Relaxed structures: Tc

In pure Tc, a fraction x of the Tc atoms was replaced by Ni. Every composition used one cell of 4 atoms, and the atoms and the lattice relaxed.

Tc (Fm-3m), relaxed in PBEsol (VASP):
{"group": "Fm-3m", "cell": {"a": 3.829}, "sites": [["Tc", "4a", 0, 0, 0]]}

Tc (Fm-3m), relaxed in AM05 (Quantum ESPRESSO):
{"group": "Fm-3m", "cell": {"a": 3.823}, "sites": [["Tc", "4a", 0, 0, 0]]}

Tc3Ni (Pm-3m), relaxed in r2SCAN (VASP):
{"group": "Pm-3m", "cell": {"a": 3.752}, "sites": [["Ni", "1a", 0, 0, 0], ["Tc", "3c", 0, 0.5, 0.5]]}

TcNi (P4/mmm), relaxed in PBEsol (VASP):
{"group": "P4/mmm", "cell": {"a": 2.539, "c": 3.762}, "sites": [["Ni", "1a", 0, 0, 0], ["Tc", "1d", 0.5, 0.5, 0.5]]}

TcNi (P4/mmm), relaxed in AM05 (Quantum ESPRESSO):
{"group": "P4/mmm", "cell": {"a": 2.534, "c": 3.754}, "sites": [["Ni", "1a", 0, 0, 0], ["Tc", "1d", 0.5, 0.5, 0.5]]}

TcNi (P4/mmm), relaxed in r2SCAN (VASP):
{"group": "P4/mmm", "cell": {"a": 2.539, "c": 3.806}, "sites": [["Ni", "1a", 0, 0, 0], ["Tc", "1d", 0.5, 0.5, 0.5]]}

TcNi3 (Pm-3m), spin-polarized, relaxed in r2SCAN (VASP) (doubtful):
{"group": "Pm-3m", "cell": {"a": 3.604}, "sites": [["Ni", "3d", 0, 0, 0.5], ["Tc", "1b", 0.5, 0.5, 0.5]]}

Ni (Fm-3m), spin-polarized, relaxed in AM05 (Quantum ESPRESSO):
{"group": "Fm-3m", "cell": {"a": 3.454}, "sites": [["Ni", "4a", 0, 0, 0]]}
